Relaxed structures: Mg4SSeTe2

In Mg4SSeTe2, one Se atom in 4 was replaced by P, Br or Bi. All runs used one cell of 32 atoms, in which the atoms and the lattice relaxed.

P substituting for Se in Mg4SSeTe2 (Pm), 1 in 4, spin-polarized, relaxed in PBE (VASP):
32
Lattice="5.1234 0 7.0679 -2.5183 8.6756 7.033 -2.5183 -8.6756 7.033" pbc="T T T"
Mg 2.374 0.092 3.445
Mg -1.085 -2.156 3.584
Mg -0.987 2.169 3.643
Mg 1.064 2.169 6.932
Mg -2.28 -4.358 7.129
Mg 1.1 -2.168 7.06
Mg -2.292 -0.009 7.116
Mg -2.292 4.347 7.116
S 0.057 -4.334 7.919
Te 3.809 -2.157 7.903
S 0.037 -0.007 7.924
Te 3.786 2.169 7.924
S 0.037 4.345 7.924
Mg -0.101 -0.004 10.44
Mg -0.101 4.342 10.44
Mg -0.144 -4.429 10.478
Mg -3.603 -2.182 10.617
Mg -3.627 2.169 10.623
Te 2.539 -4.322 11.443
Te 2.532 0.018 11.429
Te 2.532 4.32 11.429
P -1.151 -6.507 11.451
Se -1.186 -2.169 11.454
Se -1.2 2.169 11.458
Se -1.186 6.506 11.454
Mg -1.418 -2.17 14.093
Mg -1.416 2.169 14.11
Mg -4.798 0.02 14.162
Te 1.29 -2.181 14.936
Te 1.293 2.169 14.94
S -2.461 -0.004 14.953
Te 0.021 -0.016 18.476

Br substituting for Se in Mg4SSeTe2 (Pm), 1 in 4, spin-polarized, relaxed in PBE (VASP):
32
Lattice="4.9914 0 7.2009 -2.5586 8.7577 7.2406 -2.5586 -8.7577 7.2406" pbc="T T T"
Mg -1.131 -2.197 3.642
Mg -1.249 2.189 3.593
Se 1.27 -2.127 4.576
Mg -2.446 -4.385 7.314
Mg 1.037 -2.183 7.262
Mg -2.281 0.061 7.347
Mg -2.281 4.318 7.347
Mg 0.68 2.189 7.503
S -0.055 -4.374 8.036
Te 3.547 2.189 8.029
S -0.033 -0.147 8.332
S -0.033 4.526 8.332
Mg -0.061 -4.186 10.519
Mg -0.183 -0.059 10.836
Mg -0.183 4.438 10.836
Mg -3.69 -2.182 10.883
Mg -3.681 2.189 10.882
Br -1.171 -6.568 11.307
Te 2.43 -4.388 11.734
Se -1.288 -2.252 11.816
Te 2.467 -0.018 11.783
Se -1.269 2.189 11.785
Te 2.467 4.396 11.783
Mg -1.544 2.189 14.443
Mg -1.522 -2.196 14.502
Mg -5.005 0.006 14.555
Te 1.166 -2.138 15.333
S -2.614 -0.005 15.276
Te 1.125 2.189 15.341
Te 1.166 6.517 15.333
Mg -2.62 -0.193 17.76
Te -0.128 0.009 18.975

Bi substituting for Se in Mg4SSeTe2 (Pm), 1 in 4, spin-polarized, relaxed in PBE (VASP):
32
Lattice="5.0002 0 7.0827 -2.6291 8.8046 7.1697 -2.6291 -8.8046 7.1697" pbc="T T T"
Mg -1.151 -2.175 3.623
Mg 1.001 -2.155 7.117
Mg -2.413 -4.385 7.231
Mg -2.458 -0.015 7.279
Mg 0.844 2.201 7.307
Mg -2.458 4.417 7.279
S -0.037 -4.347 7.941
Te 3.691 -2.173 7.964
S -0.122 -0.028 8.117
S -0.122 4.431 8.117
Mg -0.173 -4.21 10.464
Mg -0.173 8.612 10.464
Mg -0.311 0.013 10.644
Mg -0.311 4.39 10.644
Mg 3.614 2.201 10.72
Mg -3.78 -2.228 10.793
Mg -3.82 2.201 10.797
Bi -1.208 -6.603 11.623
Te 2.426 -4.374 11.553
Se -1.362 -2.163 11.637
Te 2.33 -0.047 11.6
Te 2.33 4.449 11.6
Se -1.362 6.566 11.637
Se -1.389 2.201 11.654
Mg -1.628 -2.247 14.286
Mg -1.631 2.201 14.318
Mg -5.042 -0.017 14.401
Te 1.071 -6.603 15.104
Te 1.062 -2.229 15.133
S -2.666 -0.055 15.111
Te 1.067 2.201 15.132
Te -0.203 -0.028 18.723
